Relaxed structures: Ca2Ni2Ga

In Ca2Ni2Ga, a fraction x of the Ni atoms was replaced by Pt. Every composition used one cell of 10 atoms with 4 of these sites, and the atoms and the lattice relaxed.

Ca2Ni2Ga (C2/m), relaxed in r2SCAN (our DFT code):
{"group": "C2/m", "cell": {"a": 6.702, "b": 8.912, "c": 4.051, "beta": 127.14}, "sites": [["Ca", "4g", 0, 0.3074, 0], ["Ga", "2c", 0, 0, 0.5], ["Ni", "4i", 0.2425, 0, 0.2426]]}

Ca2Ni2Ga (C2/m), relaxed in PBEsol (our DFT code):
{"group": "C2/m", "cell": {"a": 6.633, "b": 8.801, "c": 4.036, "beta": 127.43}, "sites": [["Ca", "4g", 0, 0.305, 0], ["Ga", "2c", 0, 0, 0.5], ["Ni", "4i", 0.2496, 0.5, 0.7496]]}

Ca2Ni2Ga (C2/m), relaxed in r2SCAN-L (VASP):
{"group": "C2/m", "cell": {"a": 6.715, "b": 8.85, "c": 4.064, "beta": 127.15}, "sites": [["Ca", "4g", 0, 0.3064, 0], ["Ga", "2c", 0, 0, 0.5], ["Ni", "4i", 0.246, 0, 0.2456]]}

Ca2Ni2Ga (C2/m), relaxed in HSE06 (our DFT code):
{"group": "C2/m", "cell": {"a": 6.812, "b": 8.917, "c": 4.037, "beta": 126.29}, "sites": [["Ca", "4g", 0, 0.3081, 0], ["Ga", "2c", 0, 0, 0.5], ["Ni", "4i", 0.2367, 0, 0.2362]]}

Ca4Ni3PtGa2 (Cm), relaxed in PBEsol (our DFT code):
{"group": "Cm", "cell": {"a": 6.724, "b": 8.808, "c": 6.73, "beta": 105.26}, "sites": [["Ca", "4b", 0.0046, 0.304, 0.0028], ["Ca", "4b", 0.4951, 0.3045, 0.4974], ["Ga", "2a", 0.2427, 0.5, 0.7494], ["Ga", "2a", 0.2503, 0, 0.2576], ["Ni", "2a", 0.1233, 0.5, 0.3764], ["Ni", "2a", 0.3732, 0.5, 0.1264], ["Ni", "2a", 0.378, 0, 0.6222], ["Pt", "2a", 0.1331, 0, 0.8674]]}

Ca4Ni3PtGa2 (Cm), relaxed in HSE06 (our DFT code):
{"group": "Cm", "cell": {"a": 6.869, "b": 8.935, "c": 6.873, "beta": 107.02}, "sites": [["Ca", "4b", 0.0054, 0.3068, 0.0023], ["Ca", "4b", 0.4948, 0.3072, 0.4975], ["Ga", "2a", 0.2427, 0.5, 0.7489], ["Ga", "2a", 0.2508, 0, 0.2576], ["Ni", "2a", 0.1151, 0.5, 0.3841], ["Ni", "2a", 0.3799, 0, 0.6206], ["Ni", "2a", 0.3817, 0.5, 0.1185], ["Pt", "2a", 0.1295, 0, 0.8708]]}

Ca2NiPtGa (Cm), relaxed in r2SCAN (our DFT code):
{"group": "Cm", "cell": {"a": 6.847, "b": 8.922, "c": 4.132, "beta": 127.09}, "sites": [["Ca", "4b", 0.4993, 0.1953, 0.9993], ["Ga", "2a", 0.485, 0.5, 0.485], ["Ni", "2a", 0.2552, 0.5, 0.7552], ["Pt", "2a", 0.2612, 0, 0.2612]]}

Ca2NiPtGa (Cm), relaxed in PBEsol (our DFT code):
{"group": "Cm", "cell": {"a": 6.799, "b": 8.822, "c": 4.119, "beta": 127.26}, "sites": [["Ca", "4b", 0.4996, 0.1966, 0.9996], ["Ga", "2a", 0.4856, 0.5, 0.4857], ["Ni", "2a", 0.2516, 0.5, 0.7518], ["Pt", "2a", 0.2636, 0, 0.2634]]}

Ca2NiPtGa (Cm), relaxed in r2SCAN-L (VASP):
{"group": "Cm", "cell": {"a": 6.887, "b": 8.858, "c": 4.15, "beta": 127.04}, "sites": [["Ca", "4b", 0.4999, 0.1962, 0.0003], ["Ga", "2a", 0.4828, 0.5, 0.4819], ["Ni", "2a", 0.2541, 0.5, 0.7542], ["Pt", "2a", 0.2633, 0, 0.2632]]}

Ca2NiPtGa (Cm), relaxed in HSE06 (our DFT code):
{"group": "Cm", "cell": {"a": 6.906, "b": 8.966, "c": 4.128, "beta": 126.66}, "sites": [["Ca", "4b", 0.0002, 0.306, 0.0001], ["Ga", "2a", 0.4876, 0.5, 0.4877], ["Ni", "2a", 0.2574, 0.5, 0.7573], ["Pt", "2a", 0.2546, 0, 0.2549]]}

Ca4NiPt3Ga2 (Cm), relaxed in PBEsol (our DFT code):
{"group": "Cm", "cell": {"a": 6.914, "b": 8.8, "c": 6.907, "beta": 105.88}, "sites": [["Ca", "4b", 0.4996, 0.3027, 0.4991], ["Ca", "4b", 0.4999, 0.196, 0.0013], ["Ga", "2a", 0.2438, 0, 0.251], ["Ga", "2a", 0.2487, 0.5, 0.7565], ["Ni", "2a", 0.3757, 0.5, 0.1241], ["Pt", "2a", 0.1228, 0, 0.8762], ["Pt", "2a", 0.1375, 0.5, 0.3638], ["Pt", "2a", 0.3723, 0, 0.6278]]}

Ca4NiPt3Ga2 (Cm), relaxed in HSE06 (our DFT code):
{"group": "Cm", "cell": {"a": 7.003, "b": 8.948, "c": 6.995, "beta": 106.87}, "sites": [["Ca", "4b", 0.0011, 0.3057, 0.0011], ["Ca", "4b", 0.4988, 0.3047, 0.4991], ["Ga", "2a", 0.2449, 0, 0.251], ["Ga", "2a", 0.249, 0.5, 0.7552], ["Ni", "2a", 0.3789, 0.5, 0.121], ["Pt", "2a", 0.121, 0, 0.878], ["Pt", "2a", 0.133, 0.5, 0.3673], ["Pt", "2a", 0.3735, 0, 0.6272]]}

Ca2Pt2Ga (C2/m), relaxed in r2SCAN-L (VASP):
{"group": "C2/m", "cell": {"a": 7.102, "b": 8.815, "c": 4.228, "beta": 126.48}, "sites": [["Ca", "4g", 0, 0.3038, 0], ["Ga", "2c", 0, 0, 0.5], ["Pt", "4i", 0.2445, 0.5, 0.7442]]}
